Relaxed structures: K2SO3

In K2SO3, one K atom in 12 (site 3 of 3) was replaced by Ba or Ra. All runs used one cell of 36 atoms, in which the atoms and the lattice relaxed.

K2SO3 (P-3m1), relaxed in r2SCAN:
{"group": "P-3m1", "cell": {"a": 5.941, "c": 6.964}, "sites": [["K", "1a", 0, 0, 0], ["K", "1b", 0, 0, 0.5], ["K", "2d", "1/3", "2/3", 0.8254], ["O", "6i", 0.1972, 0.3944, 0.2321], ["S", "2d", "1/3", "2/3", 0.3205]]}

Ba substituting for K (site 3 of 3) in K2SO3 (P-3m1), 1 in 12, spin-polarized, relaxed in r2SCAN:
{"group": "R3", "cell": {"a": 10.298, "c": 20.912}, "sites": [["Ba", "3a", 0, 0, 0.5926], ["K", "3a", 0, 0, 0.2801], ["K", "3a", 0, 0, 0.9434], ["K", "9b", 0.001, 0.3267, 0.3935], ["K", "9b", 0.0013, 0.6639, 0.6677], ["K", "9b", 0.0028, 0.6694, 0.8323], ["O", "9b", 0.0003, 0.8642, 0.4093], ["O", "9b", 0.0004, 0.4658, 0.591], ["O", "9b", 0.0014, 0.8647, 0.7421], ["O", "9b", 0.0032, 0.4732, 0.2561], ["O", "9b", 0.1369, 0.1348, 0.0783], ["O", "9b", 0.1397, 0.3377, 0.2574], ["S", "3a", 0, 0, 0.1078], ["S", "3a", 0, 0, 0.4412], ["S", "3a", 0, 0, 0.7715], ["S", "9b", 0.0027, 0.3358, 0.2269]]}

Ba substituting for K (site 3 of 3) in K2SO3 (P-3m1), 1 in 12, spin-polarized, relaxed in PBEsol:
{"group": "R3", "cell": {"a": 10.275, "c": 20.895}, "sites": [["Ba", "3a", 0, 0, 0.5917], ["K", "3a", 0, 0, 0.2803], ["K", "3a", 0, 0, 0.943], ["K", "9b", 0.0017, 0.6637, 0.6677], ["K", "9b", 0.0019, 0.3263, 0.3943], ["K", "9b", 0.0033, 0.6699, 0.8322], ["O", "9b", 0.0001, 0.8631, 0.4093], ["O", "9b", 0.0004, 0.4645, 0.5912], ["O", "9b", 0.0016, 0.8638, 0.742], ["O", "9b", 0.0055, 0.4765, 0.2558], ["O", "9b", 0.1379, 0.1359, 0.0783], ["O", "9b", 0.1431, 0.3403, 0.2572], ["S", "3a", 0, 0, 0.108], ["S", "3a", 0, 0, 0.4414], ["S", "3a", 0, 0, 0.7716], ["S", "9b", 0.0047, 0.3377, 0.2267]]}

Ra substituting for K (site 3 of 3) in K2SO3 (P-3m1), 1 in 12, spin-polarized, relaxed in r2SCAN:
{"group": "R3", "cell": {"a": 10.33, "c": 20.913}, "sites": [["K", "3a", 0, 0, 0.2804], ["K", "3a", 0, 0, 0.9436], ["K", "9b", 0.0017, 0.6634, 0.6677], ["K", "9b", 0.0018, 0.6684, 0.832], ["K", "9b", 0.0103, 0.3425, 0.0608], ["O", "9b", 0.0003, 0.4704, 0.2563], ["O", "9b", 0.0005, 0.8647, 0.4082], ["O", "9b", 0.0006, 0.8647, 0.7413], ["O", "9b", 0.0009, 0.4682, 0.5907], ["O", "9b", 0.1359, 0.135, 0.0784], ["O", "9b", 0.1365, 0.3349, 0.2578], ["Ra", "3a", 0, 0, 0.5963], ["S", "3a", 0, 0, 0.1079], ["S", "3a", 0, 0, 0.4405], ["S", "3a", 0, 0, 0.7711], ["S", "9b", 0.0004, 0.3336, 0.2269]]}

Ra substituting for K (site 3 of 3) in K2SO3 (P-3m1), 1 in 12, spin-polarized, relaxed in PBEsol:
{"group": "R3", "cell": {"a": 10.309, "c": 20.881}, "sites": [["K", "3a", 0, 0, 0.6099], ["K", "3a", 0, 0, 0.9471], ["K", "9b", 0.002, 0.6631, 0.3343], ["K", "9b", 0.0022, 0.6689, 0.4986], ["K", "9b", 0.0104, 0.3433, 0.7281], ["O", "9b", 0.0002, 0.8636, 0.0751], ["O", "9b", 0.0008, 0.8639, 0.4076], ["O", "9b", 0.0009, 0.4672, 0.2574], ["O", "9b", 0.0022, 0.4733, 0.9228], ["O", "9b", 0.137, 0.136, 0.7451], ["O", "9b", 0.1394, 0.3369, 0.9245], ["Ra", "3a", 0, 0, 0.2626], ["S", "3a", 0, 0, 0.1076], ["S", "3a", 0, 0, 0.4375], ["S", "3a", 0, 0, 0.7748], ["S", "9b", 0.0022, 0.3354, 0.8933]]}
